Relaxed structures: SnBi4Te7

Biaxial strain was applied to SnBi4Te7 in the (0001) plane. Positive strain is tensile. Indices refer to the conventional cell of the ordered crystal (P-3m1). The atoms and the rest of the lattice relaxed, so that the only stress is the imposed one.

SnBi4Te7 (P-3m1), -1.5% biaxial strain in the (0001) plane, relaxed in rev-vdW-DF2 (VASP):
{"group": "P-3m1", "cell": {"a": 4.372, "c": 24.545}, "sites": [["Bi", "2d", "1/3", "2/3", 0.5839], ["Bi", "2d", "1/3", "2/3", 0.8382], ["Sn", "1a", 0, 0, 0], ["Te", "1b", 0, 0, 0.5], ["Te", "2c", 0, 0, 0.2332], ["Te", "2d", "1/3", "2/3", 0.0771], ["Te", "2d", "1/3", "2/3", 0.3443]]}

SnBi4Te7 (P-3m1), -0.75% biaxial strain in the (0001) plane, relaxed in rev-vdW-DF2 (VASP):
{"group": "P-3m1", "cell": {"a": 4.405, "c": 24.332}, "sites": [["Bi", "2d", "1/3", "2/3", 0.5841], ["Bi", "2d", "1/3", "2/3", 0.8379], ["Sn", "1a", 0, 0, 0], ["Te", "1b", 0, 0, 0.5], ["Te", "2c", 0, 0, 0.2335], ["Te", "2d", "1/3", "2/3", 0.0773], ["Te", "2d", "1/3", "2/3", 0.3442]]}

SnBi4Te7 (P-3m1), +0.75% biaxial strain in the (0001) plane, relaxed in rev-vdW-DF2 (VASP):
{"group": "P-3m1", "cell": {"a": 4.472, "c": 23.927}, "sites": [["Bi", "2d", "1/3", "2/3", 0.5843], ["Bi", "2d", "1/3", "2/3", 0.8374], ["Sn", "1a", 0, 0, 0], ["Te", "1b", 0, 0, 0.5], ["Te", "2c", 0, 0, 0.2339], ["Te", "2d", "1/3", "2/3", 0.0775], ["Te", "2d", "1/3", "2/3", 0.344]]}

SnBi4Te7 (P-3m1), +1.5% biaxial strain in the (0001) plane, relaxed in rev-vdW-DF2 (VASP):
{"group": "P-3m1", "cell": {"a": 4.505, "c": 23.724}, "sites": [["Bi", "2d", "1/3", "2/3", 0.5844], ["Bi", "2d", "1/3", "2/3", 0.8372], ["Sn", "1a", 0, 0, 0], ["Te", "1b", 0, 0, 0.5], ["Te", "2c", 0, 0, 0.234], ["Te", "2d", "1/3", "2/3", 0.0776], ["Te", "2d", "1/3", "2/3", 0.344]]}

SnBi4Te7 (P-3m1), +1.5% biaxial strain in the (0001) plane, other dimensions held, relaxed in rev-vdW-DF2 (VASP):
{"group": "P-3m1", "cell": {"a": 4.505, "c": 24.144}, "sites": [["Bi", "2d", "1/3", "2/3", 0.5837], ["Bi", "2d", "1/3", "2/3", 0.8384], ["Sn", "1a", 0, 0, 0], ["Te", "1b", 0, 0, 0.5], ["Te", "2c", 0, 0, 0.2318], ["Te", "2d", "1/3", "2/3", 0.077], ["Te", "2d", "1/3", "2/3", 0.3457]]}
